Computed properties of CdHg2MgSSe3 (Pm)

CdHg2MgSSe3 was built from Cd3ZnSSe3 (Pm; itself made from CdSe by substitution) by replacing Zn by Mg, then replacing 66.7% of the Cd by Hg in an ordered pattern.

Our DFT code relaxed the cell in r2SCAN, with our DFT code's soft PAW datasets, plane waves to 500 eV, Gaussian smearing of 0.02 eV. A copy was also relaxed with the hybrid HSE06 (VASP) and PBEsol (our DFT code).

Computing times, on virtual CPUs of a shared AMD EPYC server
Method | k-points | One run
r2SCAN (our DFT code) | 4×6×4 | 85 s on 1 CPU
PBEsol (our DFT code) | 4×6×4 | 52 s on 1 CPU
TASK (GPAW) | 4×6×4 | not given
HSE06 (VASP) | 3×4×3 | not given
One run is the wall time to compute the 8-atom cell from scratch, at fixed geometry with those k-points, plus any analysis of its bands, orbitals and charges, which differs between methods. Semilocal runs correct the energies, forces and stresses of HSE06 (VASP) for a coarse k-mesh, and a single run's time leaves them out.

Spin-orbit coupling is left out of the properties listed below, though the crystal holds Hg. The formation energy's elemental references include the S8 molecule. The HSE06 k-mesh is coarse, which can put its gap about 0.05 eV off.

The crystal is monoclinic (Pm). Its primitive cell in POSCAR format:
CdHg2MgSSe3
1.0
6.9887 0 0.0129
0 4.2755 0
0.0137 0 7.386
S Mg Se Hg Cd
1 1 3 2 1
Direct
0.8868 0 0.323
0.9917 0.5 0.1808
0.3626 0.5 0.1691
0.8751 0.5 0.8459
0.3774 0 0.6613
0.5195 0 0.3255
0.9947 0 0.6596
0.4958 0.5 0.8348

Property | Method and value
Band gap (eV) | r2SCAN gives 0.69, HSE06 gives 1.17, PBEsol gives 0.25
Formation energy (eV/atom) | r2SCAN gives −0.688, HSE06 gives −0.685, PBEsol gives −0.558
Volume per atom (Å³) | r2SCAN gives 27.59, HSE06 gives 27.63, PBEsol gives 27.03
Bulk modulus (GPa) | PBEsol gives 51
Harmonic-mean electron mass (m_e) | r2SCAN gives 0.088
Harmonic-mean hole mass (m_e) | r2SCAN gives 0.24

In r2SCAN the gap is direct; the valence edge is mainly Se p. TASK in the program GPAW disagrees on the band gap, giving 1.48 eV.

At 0 K, r2SCAN finds no imaginary vibration at the zone centre. Its r2SCAN energy of mixing from Cd3MgSSe3 and Hg3MgSSe3 in the Pm structure is +5 meV/atom.